Relaxed structures: CdZnO2

The amount of Cu in CdZnO2 was varied, by putting it in place of one Cd atom (site 2 of 2) in cells of 32 and 16 atoms. In each cell the atoms and the lattice relaxed.

CdZnO2 (Cm), relaxed in r2SCAN (VASP):
{"group": "Cm", "cell": {"a": 11.259, "b": 3.371, "c": 5.969, "beta": 99.77}, "sites": [["Cd", "2a", 0.2558, 0.5, 0.2708], ["Cd", "2a", 0.4962, 0.5, 0.9871], ["O", "2a", 0.1808, 0.5, 0.5886], ["O", "2a", 0.1945, 0, 0.0453], ["O", "2a", 0.4207, 0, 0.7719], ["O", "2a", 0.4553, 0.5, 0.3357], ["Zn", "2a", 0.0031, 0.5, 0.5048], ["Zn", "2a", 0.2436, 0, 0.7459]]}

CdZnO2 (Cm), relaxed in PBEsol (VASP):
{"group": "Cm", "cell": {"a": 11.232, "b": 3.363, "c": 5.954, "beta": 99.66}, "sites": [["Cd", "2a", 0.2555, 0.5, 0.2689], ["Cd", "2a", 0.4963, 0.5, 0.9888], ["O", "2a", 0.1811, 0.5, 0.5873], ["O", "2a", 0.1942, 0, 0.0445], ["O", "2a", 0.4213, 0, 0.7741], ["O", "2a", 0.4547, 0.5, 0.3364], ["Zn", "2a", 0.003, 0.5, 0.5053], ["Zn", "2a", 0.2439, 0, 0.7447]]}

Cu substituting for Cd (site 2 of 2) in CdZnO2 (Cm), 12.5% Cu, spin-polarized, relaxed in r2SCAN (VASP):
32
Lattice="-5.495 -4.9019 -0.0817 -4.6321 1.691 -5.9123 1.0703 -6.7096 -5.9288" pbc="T T T"
Cd -9.03 -9.906 -11.872
O -8.433 -8.23 -10.597
Zn -6.493 -8.306 -10.324
O -5.905 -6.595 -9.457
Zn -3.977 -6.592 -8.941
Zn -4.069 -3.337 -8.91
O -3.681 -8.296 -7.956
O -3.481 -4.954 -7.949
O -3.743 -1.66 -7.906
Cd -7.073 -6.631 -7.582
Cu -1.454 -4.966 -7.473
Cd -7.131 -3.275 -7.517
O -6.758 -8.423 -6.31
O -1.056 -6.493 -6.31
O -6.587 -4.971 -6.226
O -6.743 -1.571 -6.184
Cd -4.384 -4.956 -5.964
Cd -4.562 -8.306 -5.942
Cd -4.568 -1.644 -5.873
O -3.845 -6.657 -4.681
O -3.956 -3.305 -4.581
O -3.934 0.033 -4.629
Zn -1.884 -6.646 -4.511
Zn -7.479 -4.911 -4.475
Zn -2 -3.372 -4.397
O -1.358 -5.02 -3.486
O -1.434 -1.703 -3.488
O -7.088 -3.281 -3.394
Zn -5.008 -6.602 -3.091
Zn -5.138 -3.273 -3.009
O -4.655 -4.949 -2.066
Cd -2.582 -1.565 -1.599

Cu substituting for Cd (site 2 of 2) in CdZnO2 (Cm), 12.5% Cu, spin-polarized, relaxed in PBEsol (VASP):
32
Lattice="-5.4998 -4.9103 -0.0732 -4.6185 1.6842 -5.8994 1.0457 -6.6826 -5.8991" pbc="T T T"
Cd -3.556 -4.988 -11.756
O -8.446 -8.227 -10.563
Zn -6.512 -8.29 -10.279
O -5.92 -6.582 -9.411
Zn -3.996 -6.584 -8.907
Zn -4.072 -3.326 -8.886
O -3.687 -8.277 -7.922
O -3.482 -4.944 -7.919
O -3.732 -1.655 -7.884
Cd -7.078 -6.634 -7.537
Cu -1.506 -4.963 -7.451
Cd -7.131 -3.279 -7.481
O -6.756 -8.419 -6.28
O -1.084 -6.473 -6.275
O -6.592 -4.97 -6.195
O -6.729 -1.578 -6.162
Cd -4.573 -8.295 -5.919
Cd -4.403 -4.951 -5.94
Cd -4.561 -1.647 -5.862
O -3.861 -6.647 -4.665
O -3.958 -3.304 -4.571
O -3.93 0.031 -4.623
Zn -1.905 -6.626 -4.476
Zn -7.484 -4.91 -4.446
Zn -2.002 -3.356 -4.381
O -1.374 -5.003 -3.457
O -1.438 -1.691 -3.469
O -7.088 -3.28 -3.371
Zn -5.015 -6.602 -3.072
Zn -5.135 -3.276 -2.996
O -4.659 -4.948 -2.054
Cd -2.575 -1.571 -1.583

Cu substituting for Cd (site 2 of 2) in CdZnO2 (Cm), 25% Cu, spin-polarized, relaxed in r2SCAN (VASP):
16
Lattice="5.5689 1.8569 0.0624 0.2585 6.5647 -0.11 -0.7779 3.1479 5.823" pbc="T T T"
Cd 5.449 1.906 0.132
O 0.836 4.932 1.183
O 0.678 1.656 1.299
Zn 2.795 5.014 1.449
Zn 2.851 8.328 1.468
O 3.274 3.382 2.495
O 3.324 6.69 2.485
Zn -0.122 8.105 2.814
Zn 5.287 6.699 2.864
O 0.431 6.44 3.739
O -0.009 3.218 3.887
Cu 2.372 6.518 4.242
Cd 2.131 3.262 4.375
O 2.882 8.056 5.471
O 2.5 5.094 5.55
Cd -0.5 6.41 5.709

Cu substituting for Cd (site 2 of 2) in CdZnO2 (Cm), 25% Cu, spin-polarized, relaxed in PBEsol (VASP):
16
Lattice="5.5481 1.7291 0.0419 0.0953 6.5984 -0.0322 -0.9047 3.2569 5.7976" pbc="T T T"
Cd 5.479 1.757 0.086
O 0.701 4.951 1.246
O 0.66 1.66 1.275
Zn 2.656 4.988 1.501
Zn 2.68 8.289 1.503
O 3.197 3.33 2.461
O 3.15 6.649 2.531
Zn -0.339 8.197 2.849
Zn 5.111 6.658 2.893
O 0.2 6.545 3.801
O -0.088 3.272 3.852
Cd 2.046 3.299 4.322
Cu 2.134 6.612 4.283
O 2.415 5.102 5.505
O 2.589 8.115 5.493
Cd -0.777 6.552 5.747
